Relaxed structures: Pd2AuSn

One point defect at a time was put into Pd2AuSn: Pd vacancy (next to 4 Au, 4 Pd and 4 Sn); Pd-on-Sn antisite; Pd-on-Au antisite. The perfect cell has 32 atoms. Its lattice was held, and the atoms relaxed.

Pd2AuSn (P4/mmm), relaxed in PBEsol (VASP):
{"group": "P4/mmm", "cell": {"a": 4.006, "c": 8.24}, "sites": [["Au", "2f", 0, 0.5, 0], ["Pd", "2e", 0, 0.5, 0.5], ["Pd", "2g", 0, 0, 0.2495], ["Sn", "2h", 0.5, 0.5, 0.2706]]}

A neutral Pd vacancy (next to 4 Au, 4 Pd and 4 Sn) in Pd2AuSn (P4/mmm), 32-atom cell, relaxed in r2SCAN (VASP):
{"group": "I4mm", "cell": {"a": 8.08, "c": 16.636}, "sites": [["Au", "8d", 0, 0.2469, 0.0039], ["Au", "8d", 0, 0.2509, 0.4989], ["Pd", "2a", 0, 0, 0.3741], ["Pd", "2a", 0, 0, 0.6239], ["Pd", "2a", 0, 0, 0.8765], ["Pd", "4b", 0, 0.5, 0.1248], ["Pd", "4b", 0, 0.5, 0.375], ["Pd", "8d", 0, 0.2486, 0.7494], ["Pd", "8d", 0, 0.2515, 0.249], ["Sn", "8c", 0.2464, 0.2464, 0.1351], ["Sn", "8c", 0.2499, 0.2499, 0.864]]}

A neutral Pd vacancy (next to 4 Au, 4 Pd and 4 Sn) in Pd2AuSn (P4/mmm), 32-atom cell, relaxed in PBEsol (VASP):
{"group": "I4mm", "cell": {"a": 8.013, "c": 16.48}, "sites": [["Au", "8d", 0, 0.2473, 0.0029], ["Au", "8d", 0, 0.2509, 0.4994], ["Pd", "2a", 0, 0, 0.3745], ["Pd", "2a", 0, 0, 0.6241], ["Pd", "2a", 0, 0, 0.8759], ["Pd", "4b", 0, 0.5, 0.1248], ["Pd", "4b", 0, 0.5, 0.3749], ["Pd", "8d", 0, 0.2487, 0.7492], ["Pd", "8d", 0, 0.2517, 0.2495], ["Sn", "8c", 0.2455, 0.2455, 0.1347], ["Sn", "8c", 0.2499, 0.2499, 0.8646]]}

A neutral Pd-on-Sn antisite in Pd2AuSn (P4/mmm), 32-atom cell, relaxed in r2SCAN (VASP):
{"group": "I4mm", "cell": {"a": 8.08, "c": 16.636}, "sites": [["Au", "8d", 0, 0.248, 0.2549], ["Au", "8d", 0, 0.2513, 0.7474], ["Pd", "2a", 0, 0, 0.3782], ["Pd", "8c", 0.2444, 0.2444, 0.8757], ["Pd", "8c", 0.248, 0.248, 0.1257], ["Pd", "8d", 0, 0.2489, 0.4982], ["Pd", "8d", 0, 0.2497, 0.0012], ["Sn", "2a", 0, 0, 0.1165], ["Sn", "2a", 0, 0, 0.6097], ["Sn", "2a", 0, 0, 0.885], ["Sn", "4b", 0, 0.5, 0.1131], ["Sn", "4b", 0, 0.5, 0.3861]]}

A neutral Pd-on-Sn antisite in Pd2AuSn (P4/mmm), 32-atom cell, relaxed in PBEsol (VASP):
{"group": "I4mm", "cell": {"a": 8.013, "c": 16.48}, "sites": [["Au", "8d", 0, 0.248, 0.2543], ["Au", "8d", 0, 0.2511, 0.7481], ["Pd", "2a", 0, 0, 0.3778], ["Pd", "8c", 0.2458, 0.2458, 0.8757], ["Pd", "8c", 0.2485, 0.2485, 0.1257], ["Pd", "8d", 0, 0.2483, 0.498], ["Pd", "8d", 0, 0.2497, 0.001], ["Sn", "2a", 0, 0, 0.1168], ["Sn", "2a", 0, 0, 0.6109], ["Sn", "2a", 0, 0, 0.8846], ["Sn", "4b", 0, 0.5, 0.1136], ["Sn", "4b", 0, 0.5, 0.3857]]}

A neutral Pd-on-Au antisite in Pd2AuSn (P4/mmm), 32-atom cell, relaxed in r2SCAN (VASP):
{"group": "Immm", "cell": {"a": 8.08, "b": 8.08, "c": 16.636}, "sites": [["Au", "2b", 0, 0.5, 0.5], ["Au", "2c", 0, 0, 0.5], ["Au", "2d", 0, 0.5, 0], ["Au", "8n", 0.2484, 0.2475, 0], ["Pd", "2a", 0, 0, 0], ["Pd", "4i", 0, 0, 0.2492], ["Pd", "4j", 0, 0.5, 0.2458], ["Pd", "8k", 0.25, 0.25, 0.25], ["Pd", "8m", 0.2445, 0.5, 0.3745], ["Pd", "8m", 0.2492, 0, 0.3759], ["Sn", "8l", 0, 0.2433, 0.1324], ["Sn", "8l", 0, 0.2498, 0.3633]]}

A neutral Pd-on-Au antisite in Pd2AuSn (P4/mmm), 32-atom cell, relaxed in PBEsol (VASP):
{"group": "Immm", "cell": {"a": 8.013, "b": 8.013, "c": 16.48}, "sites": [["Au", "2b", 0, 0.5, 0.5], ["Au", "2c", 0, 0, 0.5], ["Au", "2d", 0, 0.5, 0], ["Au", "8n", 0.2488, 0.2477, 0], ["Pd", "2a", 0, 0, 0], ["Pd", "4i", 0, 0, 0.2494], ["Pd", "4j", 0, 0.5, 0.2463], ["Pd", "8k", 0.25, 0.25, 0.25], ["Pd", "8m", 0.2451, 0.5, 0.3746], ["Pd", "8m", 0.2498, 0, 0.3758], ["Sn", "8l", 0, 0.2435, 0.1322], ["Sn", "8l", 0, 0.2499, 0.3639]]}
